Crystal record: Co2Ag2AlBi (P3m1)

This crystal was derived from Co2Ag2AlAs (P3m1; itself made from Ni2Ge by substitution) by replacing As by Bi.

Method
Structure relaxed by PBE in the program VASP. Relaxed separately: the machine-learned potential SevenNet-l3i5.

Computing times, on virtual CPUs of a shared server
Method | k-points | One run
PBE (VASP) | 10×10×6 | 3.3 min on 2 CPUs
SevenNet-l3i5 | n/a | under 1 s on 1 CPU
One run is the wall time to compute the 6-atom cell from scratch, at fixed geometry with those k-points, plus any analysis of its bands, orbitals and charges, which differs between methods.

An atom moved by 0.8 Å as the cell relaxed, so its bonds may not be those that it was built with. A machine-learned potential finds that this structure, once disturbed, distorts and gains at least 57 meV per atom. The density of states is a broadened average over interpolated bands, and can be 20% or more from the value at the Fermi level itself. Bulk Co2Ag2AlBi was computed with parallel spins. At its relaxed geometry under PBE, one antiparallel start ends within 15 meV per magnetic atom, so the true order is left open.

Structure
{"space_group": "P3m1 (No. 156)", "abc_angstrom": [4.058, 4.058, 7.796], "angles": [90, 90, 120], "sites": [["Al", "1a", 0, 0, 0.7467], ["Co", "1c", 0.6667, 0.3333, 0.7107], ["Co", "1b", 0.3333, 0.6667, 0.5996], ["Bi", "1c", 0.6667, 0.3333, 0.3768], ["Ag", "1a", 0, 0, 0.1314], ["Ag", "1b", 0.3333, 0.6667, 0.9349]]}

Properties
Formation energy (eV/atom): PBE gives 0.179, SevenNet-l3i5 gives 0.030
Spin moment per atom (μB): PBE gives 0.39
Volume per atom (Å³): PBE gives 18.53, SevenNet-l3i5 gives 17.93
Bulk modulus (GPa): SevenNet-l3i5 gives 73
Density of states at E_F (states/eV per atom): PBE gives 1.17

It has no band gap in PBE, and the states at the Fermi level are mainly Co d. Local-orbital LDA in the program CP2K has no result, as it didn't converge within the allowed steps.

Stability
At 0 K, SevenNet-l3i5 finds no imaginary vibration in a supercell of 24 atoms. In PBE it is unstable against its elements.